Relaxed structures: Ge3Si3N8

Biaxial strain was applied to Ge3Si3N8 in the (001) plane. Positive strain is tensile. The atoms and the rest of the lattice relaxed, so that the only stress is the imposed one.

Ge3Si3N8 (Imm2), relaxed in LDA:
{"group": "Imm2", "cell": {"a": 5.594, "b": 5.618, "c": 7.933}, "sites": [["Ge", "2a", 0, 0, 0.4978], ["Ge", "4d", 0, 0.2499, 0.875], ["N", "4c", 0.2362, 0.5, 0.8592], ["N", "4c", 0.2444, 0, 0.8864], ["N", "4d", 0, 0.2339, 0.1247], ["N", "4d", 0, 0.2747, 0.6293], ["Si", "2b", 0, 0.5, 0.2527], ["Si", "4c", 0.2495, 0.5, 0.6251]]}

Ge3Si3N8 (Imm2), -1.5% biaxial strain in the (001) plane, relaxed in LDA:
{"group": "Imm2", "cell": {"a": 5.51, "b": 5.534, "c": 8.027}, "sites": [["Ge", "2a", 0, 0, 0.5019], ["Ge", "4d", 0, 0.2497, 0.1252], ["N", "4c", 0.2383, 0.5, 0.1421], ["N", "4c", 0.2463, 0, 0.1124], ["N", "4d", 0, 0.2353, 0.8765], ["N", "4d", 0, 0.2731, 0.3693], ["Si", "2b", 0, 0.5, 0.7476], ["Si", "4c", 0.2499, 0.5, 0.3747]]}

Ge3Si3N8 (Imm2), +1.5% biaxial strain in the (001) plane, relaxed in LDA:
{"group": "Imm2", "cell": {"a": 5.678, "b": 5.703, "c": 7.842}, "sites": [["Ge", "2a", 0, 0, 0.4974], ["Ge", "4d", 0, 0.2502, 0.8753], ["N", "4c", 0.2344, 0.5, 0.8605], ["N", "4c", 0.2428, 0, 0.8853], ["N", "4d", 0, 0.2327, 0.126], ["N", "4d", 0, 0.2761, 0.628], ["Si", "2b", 0, 0.5, 0.2531], ["Si", "4c", 0.2491, 0.5, 0.6248]]}

Ge3Si3N8 (Imm2), +3% biaxial strain in the (001) plane, relaxed in LDA:
{"group": "Imm2", "cell": {"a": 5.761, "b": 5.787, "c": 7.752}, "sites": [["Ge", "2a", 0, 0, 0.4969], ["Ge", "4d", 0, 0.2505, 0.8755], ["N", "4c", 0.2328, 0.5, 0.8617], ["N", "4c", 0.2415, 0, 0.8841], ["N", "4d", 0, 0.2316, 0.1272], ["N", "4d", 0, 0.2774, 0.6267], ["Si", "2b", 0, 0.5, 0.2535], ["Si", "4c", 0.2486, 0.5, 0.6245]]}

Ge3Si3N8 (Imm2), +3% biaxial strain in the (001) plane, other dimensions held, relaxed in LDA:
{"group": "Imm2", "cell": {"a": 5.761, "b": 5.787, "c": 7.933}, "sites": [["Ge", "2a", 0, 0, 0.4968], ["Ge", "4d", 0, 0.2504, 0.8753], ["N", "4c", 0.2338, 0.5, 0.86], ["N", "4c", 0.2425, 0, 0.8858], ["N", "4d", 0, 0.2323, 0.1255], ["N", "4d", 0, 0.2766, 0.6285], ["Si", "2b", 0, 0.5, 0.2536], ["Si", "4c", 0.2488, 0.5, 0.6248]]}
